Relaxed structures: Ga4Al3AsSb6

In Ga4Al3AsSb6, one Ga atom in 12 (site 3 of 4) was replaced by Si, Zn or In. All runs used one cell of 42 atoms, in which the atoms and the lattice relaxed.

Ga4Al3AsSb6 (Cm), relaxed in r2SCAN:
{"group": "Cm", "cell": {"a": 7.467, "b": 4.307, "c": 24.726, "beta": 95.76}, "sites": [["Al", "2a", 0.2148, 0.5, 0.1447], ["Al", "2a", 0.3548, 0.5, 0.5645], ["Al", "2a", 0.4302, 0, 0.2909], ["As", "2a", 0.3217, 0.5, 0.4646], ["Ga", "2a", 0.0697, 0.5, 0.7097], ["Ga", "2a", 0.1455, 0, 0.4363], ["Ga", "2a", 0.2846, 0, 0.8544], ["Ga", "2a", 0.4995, 0.5, 0.999], ["Sb", "2a", 0.0342, 0.5, 0.6022], ["Sb", "2a", 0.1093, 0, 0.3278], ["Sb", "2a", 0.1786, 0.5, 0.0359], ["Sb", "2a", 0.2491, 0, 0.7468], ["Sb", "2a", 0.394, 0, 0.182], ["Sb", "2a", 0.4639, 0.5, 0.8913]]}

Ga4Al3AsSb6 (Cm), relaxed in PBEsol:
{"group": "Cm", "cell": {"a": 7.439, "b": 4.292, "c": 24.652, "beta": 95.76}, "sites": [["Al", "2a", 0.2148, 0.5, 0.1445], ["Al", "2a", 0.3548, 0.5, 0.5645], ["Al", "2a", 0.4302, 0, 0.2908], ["As", "2a", 0.3216, 0.5, 0.4644], ["Ga", "2a", 0.0698, 0.5, 0.7098], ["Ga", "2a", 0.1455, 0, 0.4364], ["Ga", "2a", 0.2847, 0, 0.8544], ["Ga", "2a", 0.4995, 0.5, 0.9989], ["Sb", "2a", 0.0341, 0.5, 0.6023], ["Sb", "2a", 0.1094, 0, 0.328], ["Sb", "2a", 0.1786, 0.5, 0.0358], ["Sb", "2a", 0.249, 0, 0.7469], ["Sb", "2a", 0.3941, 0, 0.182], ["Sb", "2a", 0.4639, 0.5, 0.8913]]}

Ga4Al3AsSb6 (Cm), relaxed in r2SCANh:
{"group": "Cm", "cell": {"a": 7.443, "b": 4.296, "c": 24.663, "beta": 95.77}, "sites": [["Al", "2a", 0.2145, 0.5, 0.144], ["Al", "2a", 0.3553, 0.5, 0.5657], ["Al", "2a", 0.43, 0, 0.2901], ["As", "2a", 0.3219, 0.5, 0.4654], ["Ga", "2a", 0.0703, 0.5, 0.7108], ["Ga", "2a", 0.1452, 0, 0.4352], ["Ga", "2a", 0.2849, 0, 0.8548], ["Ga", "2a", 0.4995, 0.5, 0.9988], ["Sb", "2a", 0.0343, 0.5, 0.6028], ["Sb", "2a", 0.1091, 0, 0.3272], ["Sb", "2a", 0.1784, 0.5, 0.0355], ["Sb", "2a", 0.2491, 0, 0.747], ["Sb", "2a", 0.3937, 0, 0.1815], ["Sb", "2a", 0.4637, 0.5, 0.8911]]}

Si substituting for Ga (site 3 of 4) in Ga4Al3AsSb6 (Cm), 1 in 12, relaxed in r2SCAN:
42
Lattice="-6.4814 -3.7516 -0.002 -6.4731 3.7372 -0.0041 2.146 -1.239 -24.519" pbc="T T T"
Ga -4.338 -4.985 -24.499
Ga -6.496 -1.249 -24.502
Ga -2.179 -1.24 -24.497
Sb -6.492 -1.257 -21.842
Sb -10.801 -1.248 -21.844
Sb -2.182 -1.238 -21.836
Ga -8.637 0.006 -20.972
Ga -4.35 0.013 -20.97
Ga -0.014 -0.007 -20.968
Sb -8.633 -0.006 -18.304
Sb -4.336 0.006 -18.301
Sb -0.001 -0.004 -18.3
Ga -4.33 -2.495 -17.381
Si -6.487 1.248 -17.434
Ga -2.168 1.251 -17.381
Sb -6.473 1.239 -14.804
Sb -4.32 -2.502 -14.749
Sb -2.157 1.246 -14.749
Al -10.794 -1.258 -13.852
Al -6.479 -1.258 -13.85
Al -2.165 -1.248 -13.849
As -2.15 -1.256 -11.398
As -6.479 -1.237 -11.401
As -4.332 2.483 -11.401
Ga -8.643 -0.006 -10.712
Ga -4.326 0 -10.71
Ga -0.007 0.004 -10.708
Sb -6.483 -3.75 -8.042
Sb -8.639 -0.009 -8.044
Sb -4.32 -0.004 -8.043
Al -4.324 -2.499 -7.139
Al -6.48 1.244 -7.142
Al -2.161 1.248 -7.139
Sb -4.322 -2.5 -4.459
Sb -6.478 1.242 -4.46
Sb -2.159 1.247 -4.459
Al -6.482 -1.253 -3.551
Al -4.32 2.493 -3.551
Al -2.165 -1.248 -3.545
Sb -6.481 -1.252 -0.876
Sb -2.163 -1.249 -0.867
Sb -4.319 2.492 -0.876

Si substituting for Ga (site 3 of 4) in Ga4Al3AsSb6 (Cm), 1 in 12, relaxed in PBEsol:
42
Lattice="-6.4595 -3.7425 -0.003 -6.4482 3.7228 -0.0061 2.132 -1.2309 -24.441" pbc="T T T"
Ga -4.33 -4.967 -24.421
Ga -6.48 -1.245 -24.424
Ga -2.179 -1.232 -24.417
Sb -6.473 -1.256 -21.775
Sb -10.766 -1.245 -21.778
Sb -2.182 -1.231 -21.766
Ga -8.609 0.006 -20.914
Ga -4.343 0.017 -20.911
Ga -0.019 -0.006 -20.908
Sb -8.602 -0.008 -18.254
Sb -4.329 0.009 -18.25
Sb -0.003 -0.006 -18.248
Si -6.468 1.244 -17.379
Ga -4.32 -2.485 -17.328
Ga -2.165 1.248 -17.328
Sb -6.45 1.233 -14.762
Sb -8.609 -2.501 -14.707
Sb -4.307 -2.496 -14.704
Al -10.758 -1.258 -13.808
Al -6.458 -1.255 -13.805
Al -2.159 -1.244 -13.803
As -2.147 -1.251 -11.353
As -6.459 -1.232 -11.357
As -4.32 2.473 -11.357
Ga -6.472 -3.734 -10.681
Ga -8.619 -0.007 -10.684
Ga -4.314 0 -10.679
Sb -6.462 -3.739 -8.022
Sb -8.609 -0.012 -8.025
Sb -4.306 -0.005 -8.021
Al -4.312 -2.492 -7.115
Al -6.46 1.239 -7.12
Al -2.155 1.244 -7.115
Sb -4.308 -2.494 -4.445
Sb -6.455 1.236 -4.448
Sb -2.151 1.242 -4.445
Al -6.46 -1.25 -3.539
Al -2.16 -1.244 -3.529
Al -4.305 2.484 -3.539
Sb -6.457 -1.251 -0.873
Sb -2.156 -1.246 -0.859
Sb -4.302 2.481 -0.873

Zn substituting for Ga (site 3 of 4) in Ga4Al3AsSb6 (Cm), 1 in 12, relaxed in r2SCAN:
42
Lattice="-6.4588 -3.7297 -0.0115 -6.4582 3.7287 -0.023 2.0873 -1.2051 -24.5418" pbc="T T T"
Ga -6.535 -1.196 -24.528
Ga -2.23 -1.199 -24.514
Ga 2.074 -1.2 -24.505
Sb -6.525 -1.197 -21.884
Sb -2.211 -1.21 -21.867
Sb -4.379 2.519 -21.884
Ga -6.529 -3.674 -20.963
Ga -8.695 0.032 -20.975
Ga -4.368 0.036 -20.965
Sb -8.627 0.04 -18.344
Sb -4.372 0.038 -18.329
Sb -0.044 -0.007 -18.321
Ga -8.664 -2.454 -17.496
Ga -4.361 -2.457 -17.484
Zn -6.515 1.275 -17.443
Sb -8.633 -2.473 -14.83
Sb -4.328 -2.475 -14.819
Sb -6.476 1.252 -14.828
Al -6.485 -1.214 -13.906
Al -2.167 -1.235 -13.902
Al -4.344 2.494 -13.906
As -10.778 -1.231 -11.446
As -6.477 -1.239 -11.434
As -2.174 -1.231 -11.428
Ga -8.63 0.012 -10.732
Ga -4.327 0.012 -10.722
Ga -0.021 0.01 -10.709
Sb -8.628 0.011 -8.062
Sb -4.324 0.01 -8.051
Sb -0.018 0.008 -8.039
Al -8.632 -2.474 -7.156
Al -6.479 1.254 -7.151
Al -4.327 -2.475 -7.144
Sb -8.625 -2.478 -4.477
Sb -4.321 -2.479 -4.465
Sb -6.472 1.25 -4.473
Al -6.476 -1.234 -3.554
Al -4.322 2.496 -3.554
Al -2.172 -1.232 -3.547
Sb -6.466 -1.239 -0.881
Sb -2.161 -1.238 -0.876
Sb -4.313 2.49 -0.881

Zn substituting for Ga (site 3 of 4) in Ga4Al3AsSb6 (Cm), 1 in 12, relaxed in PBEsol:
42
Lattice="-6.4414 -3.7185 -0.0125 -6.4417 3.7191 -0.025 2.076 -1.1986 -24.425" pbc="T T T"
Ga -6.518 -1.193 -24.412
Ga -2.224 -1.195 -24.397
Ga 2.068 -1.197 -24.387
Sb -6.51 -1.19 -21.776
Sb -2.206 -1.205 -21.759
Sb -4.371 2.514 -21.776
Ga -6.513 -3.661 -20.861
Ga -8.674 0.034 -20.873
Ga -4.357 0.037 -20.86
Sb -8.605 0.048 -18.25
Sb -4.373 0.046 -18.233
Sb -0.05 -0.01 -18.225
Ga -8.645 -2.444 -17.413
Ga -4.353 -2.448 -17.401
Zn -6.501 1.274 -17.362
Sb -8.618 -2.461 -14.761
Sb -6.467 1.255 -14.766
Sb -4.325 -2.463 -14.748
Al -6.475 -1.205 -13.833
Al -2.168 -1.227 -13.828
Al -4.341 2.492 -13.833
As -10.757 -1.221 -11.378
As -6.468 -1.229 -11.365
As -2.177 -1.222 -11.358
Ga -8.615 0.018 -10.708
Ga -4.325 0.018 -10.696
Ga -0.029 0.013 -10.683
Sb -8.609 0.015 -8.039
Sb -4.317 0.013 -8.027
Sb -0.022 0.011 -8.014
Al -8.613 -2.464 -7.133
Al -4.32 -2.465 -7.121
Al -6.466 1.254 -7.128
Sb -8.6 -2.471 -4.46
Sb -6.452 1.246 -4.456
Sb -4.307 -2.473 -4.448
Al -6.456 -1.232 -3.54
Al -2.163 -1.23 -3.533
Al -4.308 2.488 -3.54
Sb -6.443 -1.238 -0.874
Sb -2.15 -1.238 -0.867
Sb -4.296 2.48 -0.874

In substituting for Ga (site 3 of 4) in Ga4Al3AsSb6 (Cm), 1 in 12, relaxed in r2SCAN:
42
Lattice="-6.4848 -3.7337 -0.0011 -6.4937 3.7492 -0.0022 2.1582 -1.246 -24.6773" pbc="T T T"
Sb -6.494 -1.222 -22.029
Sb -2.157 -1.247 -22.028
Sb -4.347 2.496 -22.029
Ga -6.486 -3.714 -21.131
Ga -8.67 0.002 -21.132
Ga -4.311 -0.004 -21.13
Sb -6.494 -3.616 -18.486
Sb -8.759 -0.04 -18.487
Sb -4.239 -0.045 -18.485
Ga -8.649 -2.482 -17.513
Ga -4.324 -2.49 -17.512
In -6.493 1.256 -17.499
Sb -4.331 -2.485 -14.858
Sb -2.172 1.254 -14.858
Sb -6.499 1.259 -14.714
Al -6.492 -1.26 -13.897
Al -10.798 -1.221 -13.898
Al -2.185 -1.231 -13.896
As -10.81 -1.226 -11.437
As -6.493 -1.247 -11.436
As -2.176 -1.236 -11.436
Ga -8.655 0.014 -10.742
Ga -4.332 0.008 -10.741
Ga -0.004 0 -10.74
Sb -8.652 0.015 -8.073
Sb -4.332 0.008 -8.072
Sb -0.004 -0.003 -8.071
Al -8.65 -2.482 -7.172
Al -4.325 -2.489 -7.17
Al -6.491 1.255 -7.161
Sb -8.651 -2.481 -4.491
Sb -4.327 -2.489 -4.49
Sb -6.49 1.255 -4.484
Al -10.813 -1.234 -3.578
Al -6.487 -1.241 -3.577
Al -2.162 -1.244 -3.589
Sb -6.487 -1.24 -0.899
Sb -2.162 -1.245 -0.916
Sb -4.328 2.499 -0.899
Ga -8.649 0.016 -0.005
Ga -4.317 0 -0.004
Ga -6.497 3.743 -0.005

In substituting for Ga (site 3 of 4) in Ga4Al3AsSb6 (Cm), 1 in 12, relaxed in PBEsol:
42
Lattice="-6.4607 -3.7181 -0.0008 -6.4711 3.7361 -0.0015 2.1527 -1.2428 -24.6004" pbc="T T T"
Sb -6.469 -1.218 -21.962
Sb -2.148 -1.243 -21.962
Sb -4.33 2.487 -21.962
Ga -6.46 -3.7 -21.065
Ga -8.636 0.002 -21.066
Ga -4.294 -0.004 -21.064
Sb -6.469 -3.602 -18.43
Sb -8.726 -0.039 -18.431
Sb -4.223 -0.045 -18.428
Ga -8.616 -2.472 -17.459
Ga -4.307 -2.481 -17.458
In -6.468 1.252 -17.444
Sb -4.314 -2.475 -14.814
Sb -2.164 1.249 -14.814
Sb -6.475 1.255 -14.668
Al -6.467 -1.256 -13.849
Al -10.757 -1.214 -13.849
Al -2.177 -1.226 -13.848
As -10.769 -1.218 -11.392
As -6.469 -1.243 -11.392
As -2.17 -1.23 -11.392
Ga -8.621 0.016 -10.711
Ga -4.317 0.01 -10.71
Ga -0.003 -0.003 -10.71
Sb -8.62 0.017 -8.051
Sb -4.316 0.009 -8.051
Sb -0.003 -0.004 -8.05
Al -8.618 -2.471 -7.152
Al -4.308 -2.48 -7.151
Al -6.466 1.25 -7.14
Sb -8.619 -2.469 -4.48
Sb -4.311 -2.479 -4.479
Sb -6.467 1.251 -4.471
Al -10.772 -1.227 -3.562
Al -6.463 -1.236 -3.561
Al -2.154 -1.239 -3.576
Sb -10.774 -1.227 -0.892
Sb -6.464 -1.234 -0.892
Sb -2.154 -1.239 -0.912
Ga -8.617 0.018 -0.003
Ga -4.301 0 -0.003
Ga -6.474 3.729 -0.003

In substituting for Ga (site 3 of 4) in Ga4Al3AsSb6 (Cm), 1 in 12, relaxed in r2SCANh:
42
Lattice="-6.4669 -3.7329 -0.0002 -6.4676 3.7341 -0.0004 2.1547 -1.244 -24.6066" pbc="T T T"
Ga -6.467 -1.237 -24.599
Ga -2.151 -1.247 -24.599
Ga -4.318 2.486 -24.599
Sb -6.469 -1.23 -21.957
Sb -2.147 -1.249 -21.955
Sb -4.324 2.484 -21.957
Ga -6.467 -3.715 -21.077
Ga -8.639 -0.009 -21.077
Ga -4.296 -0.009 -21.076
Sb -6.471 -3.623 -18.434
Sb -8.72 -0.051 -18.434
Sb -4.218 -0.054 -18.433
Ga -4.312 -2.489 -17.497
In -6.468 1.245 -17.476
Ga -2.156 1.245 -17.497
Sb -4.314 -2.488 -14.834
Sb -2.158 1.247 -14.834
Sb -6.47 1.246 -14.686
Al -6.468 -1.267 -13.887
Al -10.759 -1.231 -13.887
Al -2.177 -1.232 -13.889
As -6.467 -1.258 -11.423
As -10.766 -1.236 -11.423
As -2.168 -1.237 -11.427
Ga -8.621 0.003 -10.682
Ga -4.315 0.002 -10.682
Ga -0.001 -0.003 -10.681
Sb -8.62 0.002 -8.033
Sb -4.315 0.002 -8.033
Sb 0 -0.003 -8.033
Al -8.623 -2.487 -7.13
Al -4.312 -2.489 -7.13
Al -6.467 1.245 -7.121
Sb -8.622 -2.486 -4.467
Sb -4.313 -2.49 -4.467
Sb -6.465 1.244 -4.461
Al -2.156 -1.244 -3.561
Al -10.777 -1.243 -3.549
Al -6.467 -1.245 -3.549
Sb -10.778 -1.243 -0.884
Sb -6.467 -1.245 -0.884
Sb -2.157 -1.244 -0.9
